Relaxed structures: CoAg2Cu

Films of CoAg2Cu with (100) faces were cut to different thicknesses. Each has the bulk's composition, and bare surfaces. Indices refer to the conventional cell of the ordered crystal (Ama2). The in-plane lattice was held at the bulk's, and all atoms relaxed.

The (100) surface of CoAg2Cu (Ama2), 4.3 Å film, spin-polarized, relaxed in PBEsol (VASP):
8
Lattice="5.4863 0.0076 0 -2.6683 4.6997 0 0 0 15.1615" pbc="T T F"
Ag 2.709 1.507 6.403
Ag -0.027 1.555 6.383
Cu 1.412 3.896 6.59
Co -1.438 3.871 6.726
Co 2.899 3.226 8.436
Cu 1.417 0.792 8.572
Ag 4.165 0.828 8.779
Ag 0.136 3.154 8.758

The (100) surface of CoAg2Cu (Ama2), 6.5 Å film, spin-polarized, relaxed in PBEsol (VASP):
12
Lattice="5.4863 0.0076 0 -2.6683 4.6997 0 0 0 17.3229" pbc="T T F"
Ag -0.03 1.592 6.322
Ag 2.686 1.515 6.443
Cu 1.476 3.893 6.535
Co -1.531 3.874 6.77
Cu 1.441 0.778 8.661
Ag 4.198 0.803 8.661
Ag 0.19 3.131 8.661
Co 2.949 3.226 8.661
Co -1.531 3.874 10.553
Cu 1.476 3.893 10.788
Ag 2.686 1.515 10.88
Ag -0.03 1.592 11.001

The (100) surface of CoAg2Cu (Ama2), 8.6 Å film, spin-polarized, relaxed in PBEsol (VASP):
16
Lattice="5.4863 0.0076 0 -2.6683 4.6997 0 0 0 19.4844" pbc="T T F"
Ag -0.085 1.591 6.299
Ag 2.622 1.508 6.457
Cu 1.42 3.872 6.519
Co -1.595 3.863 6.794
Ag 4.166 0.774 8.607
Cu 1.401 0.727 8.678
Ag 0.149 3.125 8.657
Co 2.93 3.219 8.716
Ag 2.727 1.481 10.827
Co -1.448 3.841 10.768
Cu 1.476 3.876 10.806
Ag 0.019 1.527 10.878
Co 2.987 3.357 12.691
Cu 1.434 0.772 12.965
Ag 0.179 3.229 13.028
Ag 4.164 0.896 13.186
